Relaxed structures: InVC2

A uniaxial stress strained InVC2 along [0001]. Positive strain is tensile. Indices refer to the conventional cell of the ordered crystal (P3m1). The atoms and the rest of the lattice relaxed, so that the only stress is the imposed one.

InVC2 (P3m1), -2% uniaxial strain along [0001], relaxed in PBE (Quantum ESPRESSO):
{"group": "P3m1", "cell": {"a": 3.523, "c": 10.33}, "sites": [["C", "1a", 0, 0, 0.2434], ["C", "1b", "1/3", "2/3", 0.7436], ["C", "1c", "2/3", "1/3", 0.0468], ["C", "1c", "2/3", "1/3", 0.4408], ["In", "1b", "1/3", "2/3", 0.9572], ["In", "1c", "2/3", "1/3", 0.6731], ["V", "1a", 0, 0, 0.4232], ["V", "1c", "2/3", "1/3", 0.2238]]}

InVC2 (P3m1), -1% uniaxial strain along [0001], relaxed in PBE (Quantum ESPRESSO):
{"group": "P3m1", "cell": {"a": 3.515, "c": 10.435}, "sites": [["C", "1a", 0, 0, 0.2438], ["C", "1b", "1/3", "2/3", 0.7447], ["C", "1c", "2/3", "1/3", 0.0478], ["C", "1c", "2/3", "1/3", 0.4408], ["In", "1b", "1/3", "2/3", 0.9567], ["In", "1c", "2/3", "1/3", 0.673], ["V", "1a", 0, 0, 0.4222], ["V", "1c", "2/3", "1/3", 0.2231]]}

InVC2 (P3m1), +1% uniaxial strain along [0001], relaxed in PBE (Quantum ESPRESSO):
{"group": "P3m1", "cell": {"a": 3.499, "c": 10.646}, "sites": [["C", "1a", 0, 0, 0.2445], ["C", "1b", "1/3", "2/3", 0.7469], ["C", "1c", "2/3", "1/3", 0.0492], ["C", "1c", "2/3", "1/3", 0.4411], ["In", "1b", "1/3", "2/3", 0.9558], ["In", "1c", "2/3", "1/3", 0.6732], ["V", "1a", 0, 0, 0.4202], ["V", "1c", "2/3", "1/3", 0.2211]]}

InVC2 (P3m1), +2% uniaxial strain along [0001], relaxed in PBE (Quantum ESPRESSO):
{"group": "P3m1", "cell": {"a": 3.491, "c": 10.751}, "sites": [["C", "1a", 0, 0, 0.2449], ["C", "1b", "1/3", "2/3", 0.748], ["C", "1c", "2/3", "1/3", 0.0496], ["C", "1c", "2/3", "1/3", 0.4414], ["In", "1b", "1/3", "2/3", 0.9555], ["In", "1c", "2/3", "1/3", 0.6736], ["V", "1a", 0, 0, 0.4192], ["V", "1c", "2/3", "1/3", 0.2199]]}

InVC2 (P3m1), +2% uniaxial strain along [0001], other dimensions held, relaxed in PBE (Quantum ESPRESSO):
{"group": "P3m1", "cell": {"a": 3.507, "c": 10.751}, "sites": [["C", "1a", 0, 0, 0.2446], ["C", "1b", "1/3", "2/3", 0.7478], ["C", "1c", "2/3", "1/3", 0.0496], ["C", "1c", "2/3", "1/3", 0.4406], ["In", "1b", "1/3", "2/3", 0.9559], ["In", "1c", "2/3", "1/3", 0.6745], ["V", "1a", 0, 0, 0.4189], ["V", "1c", "2/3", "1/3", 0.2201]]}
